Relaxed structures: ScGaSi2O7

Hydrostatic pressure was applied to ScGaSi2O7. The atoms and the lattice relaxed at each pressure.

ScGaSi2O7 (C2), at 5 GPa, relaxed in PBEsol (VASP):
{"group": "C2", "cell": {"a": 6.287, "b": 8.195, "c": 4.61, "beta": 101.62}, "sites": [["Ga", "2a", 0, 0.6846, 0], ["O", "2b", 0, 0.0451, 0.5], ["O", "4c", 0.1012, 0.4918, 0.2716], ["O", "4c", 0.2172, 0.8328, 0.2192], ["O", "4c", 0.2405, 0.661, 0.7917], ["Sc", "2a", 0, 0.2974, 0], ["Si", "4c", 0.2297, 0.0009, 0.4105]]}

ScGaSi2O7 (C2), at 10 GPa, relaxed in PBEsol (VASP):
{"group": "C2", "cell": {"a": 6.252, "b": 8.08, "c": 4.569, "beta": 101.19}, "sites": [["Ga", "2a", 0, 0.6851, 0], ["O", "2b", 0, 0.0492, 0.5], ["O", "4c", 0.1013, 0.4902, 0.2685], ["O", "4c", 0.2174, 0.8317, 0.2206], ["O", "4c", 0.2364, 0.6634, 0.786], ["Sc", "2a", 0, 0.2933, 0], ["Si", "4c", 0.2313, 0.0009, 0.4137]]}

ScGaSi2O7 (C2), at 15 GPa, relaxed in PBEsol (VASP):
{"group": "C2", "cell": {"a": 6.223, "b": 7.96, "c": 4.533, "beta": 100.71}, "sites": [["Ga", "2a", 0, 0.6857, 0], ["O", "2b", 0, 0.0525, 0.5], ["O", "4c", 0.1016, 0.4886, 0.2651], ["O", "4c", 0.2179, 0.8308, 0.2214], ["O", "4c", 0.2322, 0.6663, 0.7791], ["Sc", "2a", 0, 0.2887, 0], ["Si", "4c", 0.2331, 0.0008, 0.4172]]}
